Relaxed structures: BaAgZn2

One point defect at a time was put into BaAgZn2: Zn-on-Ag antisite; N interstitial; B interstitial. The perfect cell has 32 atoms. Its lattice was held, and the atoms relaxed.

A neutral Zn-on-Ag antisite in BaAgZn2 (R-3m), 32-atom cell, relaxed in r2SCAN:
{"group": "R-3m", "cell": {"a": 9.058, "c": 34.668}, "sites": [["Ag", "3b", 0, 0, 0.5], ["Ag", "9d", 0, 0.5, 0.5], ["Ag", "9e", 0, 0.5, 0], ["Ba", "6c", 0, 0, 0.2501], ["Ba", "18h", 0.0002, 0.5001, 0.2495], ["Zn", "3a", 0, 0, 0], ["Zn", "6c", 0, 0, 0.1542], ["Zn", "6c", 0, 0, 0.3457], ["Zn", "18h", 0.0002, 0.5001, 0.846], ["Zn", "18h", 0.0058, 0.5029, 0.6542]]}

A neutral Zn-on-Ag antisite in BaAgZn2 (R-3m), 32-atom cell, relaxed in PBEsol:
{"group": "R-3m", "cell": {"a": 8.982, "c": 33.809}, "sites": [["Ag", "3a", 0, 0, 0], ["Ag", "9d", 0, 0.5, 0.5], ["Ag", "9e", 0, 0.5, 0], ["Ba", "6c", 0, 0, 0.25], ["Ba", "18h", 0, 0.5, 0.2505], ["Zn", "3b", 0, 0, 0.5], ["Zn", "6c", 0, 0, 0.1535], ["Zn", "6c", 0, 0, 0.3465], ["Zn", "18h", 0.0002, 0.5001, 0.3467], ["Zn", "18h", 0.0051, 0.5025, 0.1535]]}

A neutral Zn-on-Ag antisite in BaAgZn2 (R-3m), 32-atom cell, relaxed in r2SCAN+SOC:
{"group": "R-3m", "cell": {"a": 9.053, "c": 34.667}, "sites": [["Ag", "3a", 0, 0, 0], ["Ag", "9d", 0, 0.5, 0.5], ["Ag", "9e", 0, 0.5, 0], ["Ba", "6c", 0, 0, 0.2499], ["Ba", "18h", 0.0001, 0.5, 0.7496], ["Zn", "3b", 0, 0, 0.5], ["Zn", "6c", 0, 0, 0.1543], ["Zn", "6c", 0, 0, 0.3458], ["Zn", "18h", 0.0002, 0.5001, 0.3461], ["Zn", "18h", 0.0058, 0.5029, 0.1542]]}

A neutral N interstitial in BaAgZn2 (R-3m), 32-atom cell, relaxed in r2SCAN:
{"group": "R3m", "cell": {"a": 9.058, "c": 34.668}, "sites": [["Ag", "3a", 0, 0, 0.2565], ["Ag", "3a", 0, 0, 0.7469], ["Ag", "9b", 0.0002, 0.5001, 0.2504], ["Ag", "9b", 0.0004, 0.5002, 0.7449], ["Ba", "3a", 0, 0, 0.0044], ["Ba", "3a", 0, 0, 0.5027], ["Ba", "9b", 0.0017, 0.5008, 0], ["Ba", "9b", 0.1768, 0.3536, 0.8333], ["N", "3a", 0, 0, 0.1564], ["Zn", "3a", 0, 0, 0.1006], ["Zn", "3a", 0, 0, 0.4053], ["Zn", "3a", 0, 0, 0.5983], ["Zn", "3a", 0, 0, 0.9088], ["Zn", "9b", 0.0001, 0.5, 0.9065], ["Zn", "9b", 0.0013, 0.5007, 0.0956], ["Zn", "9b", 0.0016, 0.5008, 0.4033], ["Zn", "9b", 0.0034, 0.5017, 0.5971]]}

A neutral N interstitial in BaAgZn2 (R-3m), 32-atom cell, relaxed in PBEsol:
{"group": "R3m", "cell": {"a": 8.982, "c": 33.809}, "sites": [["Ag", "3a", 0, 0, 0.248], ["Ag", "3a", 0, 0, 0.7538], ["Ag", "9b", 0.1667, 0.3334, 0.5826], ["Ag", "9b", 0.167, 0.334, 0.0873], ["Ba", "3a", 0, 0, 0.4958], ["Ba", "3a", 0, 0, 0.998], ["Ba", "9b", 0.0175, 0.5087, 0.9998], ["Ba", "9b", 0.1678, 0.3356, 0.8335], ["N", "3a", 0, 0, 0.3404], ["Zn", "3a", 0, 0, 0.0961], ["Zn", "3a", 0, 0, 0.3981], ["Zn", "3a", 0, 0, 0.5924], ["Zn", "3a", 0, 0, 0.9012], ["Zn", "9b", 0.0009, 0.5005, 0.5947], ["Zn", "9b", 0.1669, 0.3337, 0.4302], ["Zn", "9b", 0.167, 0.3339, 0.7373], ["Zn", "9b", 0.1679, 0.3358, 0.2356]]}

A neutral N interstitial in BaAgZn2 (R-3m), 32-atom cell, relaxed in r2SCAN+SOC:
{"group": "R3m", "cell": {"a": 9.053, "c": 34.667}, "sites": [["Ag", "3a", 0, 0, 0.2532], ["Ag", "3a", 0, 0, 0.7434], ["Ag", "9b", 0.1667, 0.3335, 0.0829], ["Ag", "9b", 0.1668, 0.3337, 0.5883], ["Ba", "3a", 0, 0, 0.4974], ["Ba", "3a", 0, 0, 0.9956], ["Ba", "9b", 0.0202, 0.5101, 0.5], ["Ba", "9b", 0.1675, 0.335, 0.3333], ["N", "3a", 0, 0, 0.8436], ["Zn", "3a", 0, 0, 0.0913], ["Zn", "3a", 0, 0, 0.4017], ["Zn", "3a", 0, 0, 0.5947], ["Zn", "3a", 0, 0, 0.8995], ["Zn", "9b", 0.1667, 0.3334, 0.4268], ["Zn", "9b", 0.1673, 0.3346, 0.2377], ["Zn", "9b", 0.1674, 0.3349, 0.93], ["Zn", "9b", 0.1684, 0.3367, 0.7363]]}

A neutral B interstitial in BaAgZn2 (R-3m), 32-atom cell, relaxed in r2SCAN:
{"group": "R3m", "cell": {"a": 9.058, "c": 34.668}, "sites": [["Ag", "3a", 0, 0, 0.2805], ["Ag", "3a", 0, 0, 0.7475], ["Ag", "9b", 0.0052, 0.5026, 0.2446], ["Ag", "9b", 0.1672, 0.3343, 0.082], ["B", "3a", 0, 0, 0.2143], ["Ba", "3a", 0, 0, 0.4972], ["Ba", "3a", 0, 0, 0.9988], ["Ba", "9b", 0.1688, 0.3375, 0.8317], ["Ba", "9b", 0.1739, 0.3477, 0.3319], ["Zn", "3a", 0, 0, 0.093], ["Zn", "3a", 0, 0, 0.4002], ["Zn", "3a", 0, 0, 0.5936], ["Zn", "3a", 0, 0, 0.9018], ["Zn", "9b", 0.0004, 0.5002, 0.0938], ["Zn", "9b", 0.0025, 0.5013, 0.5962], ["Zn", "9b", 0.0407, 0.5204, 0.8991], ["Zn", "9b", 0.1676, 0.3352, 0.7362]]}

A neutral B interstitial in BaAgZn2 (R-3m), 32-atom cell, relaxed in PBEsol:
{"group": "R3m", "cell": {"a": 8.982, "c": 33.809}, "sites": [["Ag", "3a", 0, 0, 0.217], ["Ag", "3a", 0, 0, 0.7523], ["Ag", "9b", 0.0017, 0.5008, 0.7517], ["Ag", "9b", 0.169, 0.3381, 0.5883], ["B", "3a", 0, 0, 0.284], ["Ba", "3a", 0, 0, 0.0043], ["Ba", "3a", 0, 0, 0.5012], ["Ba", "9b", 0.0043, 0.5021, 0.0016], ["Ba", "9b", 0.0193, 0.5096, 0.5015], ["Zn", "3a", 0, 0, 0.1034], ["Zn", "3a", 0, 0, 0.4059], ["Zn", "3a", 0, 0, 0.5987], ["Zn", "3a", 0, 0, 0.9074], ["Zn", "9b", 0.002, 0.501, 0.0977], ["Zn", "9b", 0.1668, 0.3336, 0.7391], ["Zn", "9b", 0.1679, 0.3358, 0.2366], ["Zn", "9b", 0.1863, 0.3726, 0.9343]]}

A neutral B interstitial in BaAgZn2 (R-3m), 32-atom cell, relaxed in r2SCAN+SOC:
{"group": "R3m", "cell": {"a": 9.053, "c": 34.667}, "sites": [["Ag", "3a", 0, 0, 0.2525], ["Ag", "3a", 0, 0, 0.7198], ["Ag", "9b", 0.0009, 0.5004, 0.2513], ["Ag", "9b", 0.1692, 0.3385, 0.0887], ["B", "3a", 0, 0, 0.7859], ["Ba", "3a", 0, 0, 0.0012], ["Ba", "3a", 0, 0, 0.5026], ["Ba", "9b", 0.0041, 0.5021, 0.5016], ["Ba", "9b", 0.0142, 0.5071, 0.0015], ["Zn", "3a", 0, 0, 0.0982], ["Zn", "3a", 0, 0, 0.4062], ["Zn", "3a", 0, 0, 0.5996], ["Zn", "3a", 0, 0, 0.9069], ["Zn", "9b", 0.0017, 0.5009, 0.5972], ["Zn", "9b", 0.1669, 0.3337, 0.2395], ["Zn", "9b", 0.168, 0.3361, 0.7371], ["Zn", "9b", 0.187, 0.374, 0.4343]]}
